Relaxed structures: RuCo3Si8

Hydrostatic pressure was applied to RuCo3Si8. The atoms and the lattice relaxed at each pressure.

RuCo3Si8 (C2/m), unstable to distortion according to a learned potential, relaxed in PBEsol (Quantum ESPRESSO):
{"group": "C2/m", "cell": {"a": 12.609, "b": 3.776, "c": 6.644, "beta": 98.26}, "sites": [["Co", "2a", 0, 0, 0], ["Co", "4i", 0.2453, 0.5, 0.2459], ["Ru", "2d", 0, 0.5, 0.5], ["Si", "4i", 0.0625, 0.5, 0.173], ["Si", "4i", 0.0711, 0, 0.7033], ["Si", "4i", 0.1867, 0, 0.0621], ["Si", "4i", 0.1954, 0.5, 0.5696]]}

RuCo3Si8 (C2/m), unstable to distortion according to a learned potential, relaxed in revTPSS (VASP):
{"group": "C2/m", "cell": {"a": 12.571, "b": 3.765, "c": 6.657, "beta": 97.5}, "sites": [["Co", "2a", 0, 0, 0], ["Co", "4i", 0.244, 0.5, 0.2458], ["Ru", "2d", 0, 0.5, 0.5], ["Si", "4i", 0.0619, 0.5, 0.1712], ["Si", "4i", 0.0723, 0, 0.7039], ["Si", "4i", 0.1866, 0, 0.0618], ["Si", "4i", 0.1961, 0.5, 0.5718]]}

RuCo3Si8 (C2/m), at 1.5 GPa, relaxed in PBEsol (Quantum ESPRESSO):
{"group": "C2/m", "cell": {"a": 12.574, "b": 3.766, "c": 6.629, "beta": 98.2}, "sites": [["Co", "2a", 0, 0, 0], ["Co", "4i", 0.2452, 0.5, 0.246], ["Ru", "2d", 0, 0.5, 0.5], ["Si", "4i", 0.0625, 0.5, 0.1729], ["Si", "4i", 0.0712, 0, 0.7033], ["Si", "4i", 0.1868, 0, 0.0621], ["Si", "4i", 0.1954, 0.5, 0.5698]]}

RuCo3Si8 (C2/m), at 1.5 GPa, relaxed in PBE (CP2K):
{"group": "C2/m", "cell": {"a": 12.708, "b": 3.798, "c": 6.683, "beta": 98.44}, "sites": [["Co", "2a", 0, 0, 0], ["Co", "4i", 0.2453, 0.5, 0.2454], ["Ru", "2d", 0, 0.5, 0.5], ["Si", "4i", 0.0628, 0.5, 0.1732], ["Si", "4i", 0.0714, 0, 0.704], ["Si", "4i", 0.1865, 0, 0.0618], ["Si", "4i", 0.1954, 0.5, 0.5689]]}

RuCo3Si8 (C2/m), at 3 GPa, relaxed in PBEsol (Quantum ESPRESSO):
{"group": "C2/m", "cell": {"a": 12.542, "b": 3.756, "c": 6.613, "beta": 98.14}, "sites": [["Co", "2a", 0, 0, 0], ["Co", "4i", 0.2451, 0.5, 0.246], ["Ru", "2d", 0, 0.5, 0.5], ["Si", "4i", 0.0625, 0.5, 0.1728], ["Si", "4i", 0.0713, 0, 0.7034], ["Si", "4i", 0.1868, 0, 0.0621], ["Si", "4i", 0.1955, 0.5, 0.5699]]}

RuCo3Si8 (C2/m), at 3 GPa, relaxed in PBE (CP2K):
{"group": "C2/m", "cell": {"a": 12.672, "b": 3.787, "c": 6.666, "beta": 98.4}, "sites": [["Co", "2a", 0, 0, 0], ["Co", "4i", 0.2452, 0.5, 0.2455], ["Ru", "2d", 0, 0.5, 0.5], ["Si", "4i", 0.0628, 0.5, 0.1731], ["Si", "4i", 0.0715, 0, 0.704], ["Si", "4i", 0.1866, 0, 0.0618], ["Si", "4i", 0.1954, 0.5, 0.569]]}

RuCo3Si8 (C2/m), at 4.5 GPa, relaxed in PBEsol (Quantum ESPRESSO):
{"group": "C2/m", "cell": {"a": 12.509, "b": 3.748, "c": 6.599, "beta": 98.07}, "sites": [["Co", "2a", 0, 0, 0], ["Co", "4i", 0.245, 0.5, 0.2461], ["Ru", "2d", 0, 0.5, 0.5], ["Si", "4i", 0.0624, 0.5, 0.1726], ["Si", "4i", 0.0714, 0, 0.7034], ["Si", "4i", 0.1868, 0, 0.0621], ["Si", "4i", 0.1955, 0.5, 0.5702]]}

RuCo3Si8 (C2/m), at 6 GPa, relaxed in PBEsol (Quantum ESPRESSO):
{"group": "C2/m", "cell": {"a": 12.478, "b": 3.738, "c": 6.583, "beta": 98.08}, "sites": [["Co", "2a", 0, 0, 0], ["Co", "4i", 0.245, 0.5, 0.2461], ["Ru", "2d", 0, 0.5, 0.5], ["Si", "4i", 0.0625, 0.5, 0.1727], ["Si", "4i", 0.0714, 0, 0.7034], ["Si", "4i", 0.1868, 0, 0.0621], ["Si", "4i", 0.1955, 0.5, 0.5701]]}

RuCo3Si8 (C2/m), at 6 GPa, relaxed in revTPSS (VASP):
{"group": "C2/m", "cell": {"a": 12.426, "b": 3.729, "c": 6.602, "beta": 97.09}, "sites": [["Co", "2a", 0, 0, 0], ["Co", "4i", 0.2434, 0.5, 0.2461], ["Ru", "2d", 0, 0.5, 0.5], ["Si", "4i", 0.0615, 0.5, 0.1703], ["Si", "4i", 0.0726, 0, 0.7038], ["Si", "4i", 0.1868, 0, 0.0618], ["Si", "4i", 0.1964, 0.5, 0.5731]]}

RuCo3Si8 (C2/m), at 6 GPa, relaxed in PBE (CP2K):
{"group": "C2/m", "cell": {"a": 12.606, "b": 3.766, "c": 6.634, "beta": 98.29}, "sites": [["Co", "2a", 0, 0, 0], ["Co", "4i", 0.2451, 0.5, 0.2456], ["Ru", "2d", 0, 0.5, 0.5], ["Si", "4i", 0.0628, 0.5, 0.173], ["Si", "4i", 0.0717, 0, 0.7041], ["Si", "4i", 0.1866, 0, 0.0618], ["Si", "4i", 0.1955, 0.5, 0.5693]]}
